Trigonal SnSi7C8 from first principles

The starting structure is that of SiC (R3m), with 1/8 of the Si replaced by Sn in one ordered arrangement.

How was it computed?
Structure relaxed by PBE in the program VASP. Relaxed separately: the machine-learned potential PET-OMat-S+D3(BJ).

Computing times, on virtual CPUs of a shared server
Method | k-points | One run
PBE (VASP) | 10×10×10 | 3.2 min on 4 CPUs
PET-OMat-S+D3(BJ) | n/a | under 1 s on 1 CPU
One run is the wall time to compute the 16-atom cell from scratch, at fixed geometry with those k-points, plus any analysis of its bands, orbitals and charges, which differs between methods.

The formation energy's elemental references include diamond-cubic C.

Where are the atoms?
data_SnSi7C8
_symmetry_space_group_name_H-M 'R3m'
_symmetry_Int_Tables_number 160
_cell_length_a 3.156
_cell_length_b 3.156
_cell_length_c 62.221
_cell_angle_alpha 90
_cell_angle_beta 90
_cell_angle_gamma 120
loop_
_atom_site_label
_atom_site_fract_x
_atom_site_fract_y
_atom_site_fract_z
C1 0 0 0.0306
C2 0 0 0.5356
C3 0 0 0.909
C4 0 0 0.2828
C5 0 0 0.1514
C6 0 0 0.6566
C7 0 0 0.7377
C8 0 0 0.4449
Si1 0 0 0.1216
Si2 0 0 0.6262
Si3 0 0 0.4144
Si4 0 0 0.0001
Si5 0 0 0.7073
Si6 0 0 0.2523
Si7 0 0 0.8785
Sn1 0 0 0.5

What does the calculation predict?
Property | Method and value
Band gap (eV) | PBE gives 0.38
Formation energy (eV/atom) | PBE gives −0.062, PET-OMat-S+D3(BJ) gives −0.105
Volume per atom (Å³) | PBE gives 11.18, PET-OMat-S+D3(BJ) gives 10.92
Bulk modulus (GPa) | PET-OMat-S+D3(BJ) gives 200

In PBE the gap is indirect; the valence edge is mainly C p; the conduction edge is mainly Si p and C s. The tight-binding model GFN1-xTB disagrees on the band gap, giving 1.83 eV.

What is known of its stability?
At 0 K, PET-OMat-S+D3(BJ) finds no imaginary vibration in a supercell of 64 atoms.